Relaxed structures from a DFT study of interstitial Mg in HfO2 (P42/nmc)

They can include metastable forms and reference structures, such as a clean host or a free molecule. Learned potentials proposed many of the starting structures, and made any amorphous part.

A periodic cell (Hf20MgO40, charge +1, net moment 1 μB), relaxed in DD-RSH-CAM:
61
Lattice="3.5764 7.1528 -5.2019 3.5764 7.1528 5.2019 7.1528 -3.5764 -5.2019" pbc="T T T"
O 9.874 2.683 -7.992
O 7.981 4.241 -7.408
Hf 9.785 4.418 -6.48
Hf 6.194 4.525 -6.499
O 6.046 6.387 -5.691
O 9.777 2.633 -5.385
O 6.303 2.691 -5.381
O 13.434 9.815 -5.393
O 9.89 6.187 -5.334
O 4.434 4.398 -4.994
O 8.083 0.798 -4.875
O 8.002 4.523 -4.862
O 11.582 8.07 -4.881
O 8.187 7.971 -4.82
Mg 6.249 8.03 -4.485
Hf 11.693 6.164 -4.053
Hf 8.041 2.657 -4.013
Hf 4.638 2.681 -3.862
Hf 4.36 6.127 -3.928
Hf 8.133 9.935 -3.93
Hf 7.766 -0.886 -3.706
Hf 8.301 6.213 -3.708
Hf 11.614 9.824 -3.728
O 6.237 6.548 -3.15
O 6.256 9.511 -3.156
O 2.708 2.837 -2.982
O 9.692 2.58 -2.787
O 6.389 2.754 -2.781
O 9.774 9.785 -2.791
O 6.021 -1.007 -2.726
O 10.046 6.319 -2.724
O 4.604 0.966 -2.447
O 4.569 4.529 -2.383
O 7.931 11.524 -2.381
O 8.112 7.903 -2.273
O 4.385 8.148 -2.274
O 7.975 0.657 -2.245
O 8.095 4.682 -2.231
O 11.669 8.213 -2.227
Hf 2.676 0.871 -1.891
Hf 6.25 8.034 -1.376
Hf 2.725 4.379 -1.301
Hf 6.312 4.393 -1.251
Hf 9.866 8.068 -1.287
Hf 6.185 11.674 -1.257
Hf 6.23 0.831 -1.138
Hf 9.847 4.509 -1.142
O 2.888 2.515 -0.499
O 6.402 6.241 -0.415
O 6.07 9.829 -0.43
O 6.214 2.675 -0.188
O 9.755 6.306 -0.131
O 4.485 4.509 0.208
O 4.456 7.917 0.213
O 8.023 8.16 0.204
O 8.06 4.424 0.331
O 0.734 0.938 0.381
Hf 7.954 6.342 1.147
Hf 4.296 6.233 1.334
O 6.222 6.049 2.233
O 4.328 7.932 2.765

A periodic cell (Hf20MgO40, charge -1, net moment 1 μB), relaxed in DD-RSH-CAM:
61
Lattice="3.5764 7.1528 -5.2019 3.5764 7.1528 5.2019 7.1528 -3.5764 -5.2019" pbc="T T T"
O 10.074 2.951 -7.972
O 8.157 4.491 -7.612
Hf 6.269 4.392 -6.671
Hf 9.954 4.483 -6.456
O 6.614 2.603 -5.793
O 9.795 2.657 -5.489
O 6.22 6.101 -5.529
O 13.562 9.79 -5.48
O 9.759 6.387 -5.426
O 11.4 8.299 -5.173
O 8.046 0.784 -5.069
O 4.666 4.14 -5.139
O 8.15 4.449 -5.028
O 7.701 8.001 -4.659
O 4.802 8.001 -4.605
Hf 7.966 2.611 -4.127
Hf 4.414 5.838 -4.08
Hf 11.624 6.633 -3.982
Hf 7.96 -0.837 -3.886
Hf 8.131 6.097 -3.949
Hf 11.892 9.798 -3.818
Hf 4.195 2.625 -3.747
Mg 6.248 8.011 -3.291
O 9.866 10.036 -3.165
O 6.214 2.519 -3.098
O 6.191 6.089 -2.963
O 6.312 9.988 -3.017
O 9.698 2.636 -2.878
O 6.238 -0.863 -2.842
O 9.857 6.209 -2.807
O 2.409 2.484 -2.707
O 8.038 0.837 -2.482
O 7.982 4.442 -2.455
O 8.001 11.672 -2.457
O 4.468 4.331 -2.439
O 11.481 8.164 -2.428
O 4.365 0.838 -2.266
O 7.912 7.987 -2.134
O 4.685 8.361 -2.017
Hf 6.27 0.933 -1.476
Hf 2.625 4.474 -1.462
Hf 6.234 11.614 -1.465
Hf 9.688 4.385 -1.368
Hf 6.215 4.526 -1.356
Hf 9.742 7.897 -1.255
Hf 2.618 0.867 -1.183
Hf 6.315 8.091 -0.69
O 5.817 2.686 -0.583
O 2.807 2.766 -0.349
O 9.906 6.084 -0.217
O 6.431 6.188 -0.198
O 6.116 10.013 -0.171
O 4.517 4.681 0.129
O 8.053 4.327 0.15
O 8.292 8.057 0.348
O 4.372 8.116 0.476
Hf 4.525 2.913 1.08
Hf 8.012 6.125 1.339
Hf 4.389 6.318 1.43
O 6.258 6.114 2.301
O 4.394 7.669 3.15

A periodic cell (Hf20MgO40, charge -2), relaxed in DD-RSH-CAM:
61
Lattice="3.5764 7.1528 -5.2019 3.5764 7.1528 5.2019 7.1528 -3.5764 -5.2019" pbc="T T T"
O 9.958 2.951 -8.2
O 8.102 1.219 -7.419
O 7.992 4.131 -7.416
Hf 9.921 4.363 -6.659
Hf 6.367 4.557 -6.352
Hf 9.832 7.906 -6.203
O 6.591 2.626 -5.599
O 9.503 2.734 -5.598
O 13.429 9.726 -5.588
O 6.015 6.479 -5.487
O 9.842 6.063 -5.256
O 8.322 0.769 -4.815
O 7.782 4.591 -4.813
O 8.18 7.95 -4.801
O 11.338 7.983 -4.755
Hf 4.357 6.025 -4.134
Hf 8.047 2.674 -4.023
Hf 11.637 6.013 -4.002
Mg 6.255 8.05 -3.908
Hf 4.229 2.678 -3.813
Hf 11.624 9.837 -3.791
Hf 7.808 -0.781 -3.679
Hf 8.28 6.145 -3.679
O 9.902 2.397 -3.061
O 6.198 2.978 -3.063
O 6.167 6.125 -3.014
O 9.712 9.558 -3.002
O 6.354 9.972 -3.016
O 2.459 2.816 -2.681
O 6.066 -0.938 -2.591
O 10.024 6.292 -2.606
O 4.28 4.468 -2.549
O 8.244 11.628 -2.55
O 4.586 1.062 -2.417
O 7.83 7.797 -2.325
O 4.692 8.292 -2.323
O 7.94 0.881 -2.226
O 8.156 4.492 -2.225
Hf 2.691 0.893 -1.669
Hf 6.123 4.477 -1.606
Hf 6.398 11.618 -1.61
Hf 9.752 8.151 -1.461
Hf 2.579 4.385 -1.153
Hf 9.844 4.605 -1.006
Hf 6.26 8.043 -0.943
O 6.242 2.787 -0.387
O 2.931 2.463 -0.287
O 6.426 6.149 -0.192
O 6.095 9.942 -0.199
O 9.834 6.45 -0.07
O 4.432 4.662 -0.012
O 8.087 11.434 -0.014
O 4.337 7.818 0.075
O 8.183 8.281 0.063
O 0.757 0.984 0.406
O 8.34 4.534 0.451
Hf 4.586 2.919 1.068
Hf 8.05 6.512 1.198
Hf 4.728 6.264 1.393
O 6.498 6.123 2.523
O 4.37 7.882 2.787

A periodic cell (Hf20MgO40, charge +1, net moment 1 μB), relaxed in HSE06:
61
Lattice="3.5764 7.1528 -5.2019 3.5764 7.1528 5.2019 7.1528 -3.5764 -5.2019" pbc="T T T"
O 9.935 2.726 -8.125
O 8.098 4.411 -7.624
Hf 6.316 4.423 -6.527
Hf 9.928 4.51 -6.501
O 6.491 2.62 -5.594
O 9.668 2.724 -5.573
O 6.16 6.174 -5.522
O 13.644 9.765 -5.549
O 9.778 6.359 -5.419
O 4.581 4.231 -5.085
O 8.092 0.834 -5.017
O 8.049 4.509 -5.017
O 11.557 8.18 -5.03
O 4.786 8.043 -4.655
O 7.769 8.028 -4.66
Hf 8.059 2.672 -4.069
Hf 4.464 5.973 -4.093
Hf 7.946 -0.806 -3.874
Hf 8.18 6.147 -3.877
Hf 11.623 6.429 -3.942
Hf 4.381 2.586 -3.752
Hf 11.649 9.83 -3.791
Mg 6.276 8.037 -3.326
O 6.215 6.093 -2.975
O 6.335 9.982 -2.976
O 9.815 2.641 -2.92
O 6.302 2.697 -2.931
O 9.78 9.782 -2.936
O 6.22 -0.879 -2.804
O 2.566 2.659 -2.799
O 9.908 6.223 -2.804
O 4.419 4.389 -2.473
O 8.123 11.68 -2.47
O 8.055 0.855 -2.414
O 8.067 4.486 -2.413
O 11.614 8.093 -2.426
O 4.486 1.034 -2.195
O 7.916 7.832 -2.112
O 4.641 8.254 -2.103
Hf 6.218 4.479 -1.455
Hf 6.324 11.598 -1.459
Hf 6.332 0.948 -1.352
Hf 9.788 4.395 -1.345
Hf 2.656 4.498 -1.315
Hf 9.779 7.986 -1.302
Hf 2.696 0.884 -1.227
Hf 6.282 8.042 -0.713
O 6.05 2.729 -0.363
O 2.823 2.744 -0.321
O 6.369 6.116 -0.155
O 9.934 6.138 -0.218
O 6.189 9.969 -0.145
O 4.411 4.684 0.115
O 8.142 4.327 0.176
O 8.263 8.008 0.366
O 4.309 8.075 0.38
Hf 4.516 2.942 1.111
Hf 8.074 6.082 1.267
Hf 4.571 6.331 1.447
O 6.391 6.244 2.393
O 4.48 7.861 3.023

A periodic cell (Hf20MgO40, charge +1, net moment 1 μB), relaxed in DD-RSH-CAM:
61
Lattice="3.5764 7.1528 -5.2019 3.5764 7.1528 5.2019 7.1528 -3.5764 -5.2019" pbc="T T T"
O 9.933 2.718 -8.131
O 8.099 4.411 -7.62
Hf 6.314 4.423 -6.528
Hf 9.927 4.512 -6.5
O 6.49 2.62 -5.598
O 9.667 2.724 -5.577
O 13.649 9.765 -5.556
O 6.158 6.172 -5.53
O 9.776 6.359 -5.421
O 4.582 4.233 -5.078
O 8.093 0.835 -5.013
O 8.048 4.509 -5.013
O 11.551 8.179 -5.023
O 7.755 8.026 -4.653
O 4.799 8.045 -4.648
Hf 8.059 2.672 -4.075
Hf 4.466 5.978 -4.095
Hf 7.949 -0.806 -3.873
Hf 8.177 6.148 -3.875
Hf 11.624 6.428 -3.94
Hf 4.39 2.59 -3.75
Hf 11.648 9.829 -3.788
Mg 6.276 8.037 -3.316
O 6.216 6.097 -2.982
O 6.334 9.977 -2.983
O 9.812 2.642 -2.922
O 6.306 2.695 -2.932
O 9.78 9.79 -2.941
O 6.221 -0.88 -2.809
O 2.572 2.664 -2.807
O 9.906 6.224 -2.808
O 4.425 4.391 -2.47
O 8.118 11.678 -2.467
O 8.057 0.849 -2.41
O 8.066 4.492 -2.409
O 11.612 8.092 -2.422
O 4.486 1.036 -2.191
O 7.92 7.834 -2.111
O 4.637 8.252 -2.102
Hf 6.219 4.481 -1.455
Hf 6.323 11.596 -1.458
Hf 6.334 0.948 -1.353
Hf 9.786 4.395 -1.347
Hf 2.658 4.499 -1.318
Hf 9.779 7.983 -1.3
Hf 2.696 0.885 -1.224
Hf 6.281 8.041 -0.714
O 6.046 2.729 -0.368
O 2.825 2.746 -0.328
O 6.372 6.115 -0.16
O 9.937 6.138 -0.221
O 6.187 9.969 -0.15
O 4.409 4.682 0.122
O 8.149 4.326 0.183
O 8.257 8.009 0.371
O 4.312 8.073 0.383
Hf 4.514 2.937 1.109
Hf 8.073 6.082 1.268
Hf 4.564 6.328 1.449
O 6.387 6.24 2.386
O 4.48 7.861 3.027
